Relaxed structures: CrSb

Films of CrSb with (11-20) faces were cut to different thicknesses. Each has the bulk's composition, and bare surfaces. The in-plane lattice was held at the bulk's, and all atoms relaxed.

CrSb (P63/mmc), spin-polarized, relaxed in PBE (Quantum ESPRESSO):
{"group": "P6_3/mmc", "cell": {"a": 4.022, "c": 5.879}, "sites": [["Cr", "2a", 0, 0, 0], ["Sb", "2c", "1/3", "2/3", 0.25]]}

The (11-20) surface of CrSb (P63/mmc), 6.0 Å film, spin-polarized, relaxed in PBE (Quantum ESPRESSO):
12
Lattice="5.8802 0 0 0 6.9646 0 0 0 17.0156" pbc="T T F"
Sb 1.47 2.271 6.506
Sb 4.41 4.695 6.506
Cr 0 0 6.619
Cr 2.94 0 6.619
Sb 4.41 1.228 8.508
Cr 0 3.483 8.508
Cr 2.94 3.483 8.508
Sb 1.47 5.737 8.508
Cr 0 0 10.396
Cr 2.94 0 10.396
Sb 1.47 2.271 10.51
Sb 4.41 4.695 10.51

The (11-20) surface of CrSb (P63/mmc), 8.0 Å film, spin-polarized, relaxed in PBE (Quantum ESPRESSO):
16
Lattice="5.8802 0 0 0 6.9646 0 0 0 19.0234" pbc="T T F"
Sb 1.47 2.222 6.366
Sb 4.41 4.744 6.366
Cr 0 0.001 6.77
Cr 2.94 0.001 6.77
Cr 0 3.483 8.296
Cr 2.94 3.483 8.296
Sb 4.41 1.187 8.672
Sb 1.47 5.779 8.672
Sb 1.47 2.296 10.351
Sb 4.41 4.669 10.351
Cr 0 0.001 10.727
Cr 2.94 0.001 10.727
Cr 0 3.483 12.253
Cr 2.94 3.483 12.253
Sb 4.41 1.261 12.658
Sb 1.47 5.704 12.658
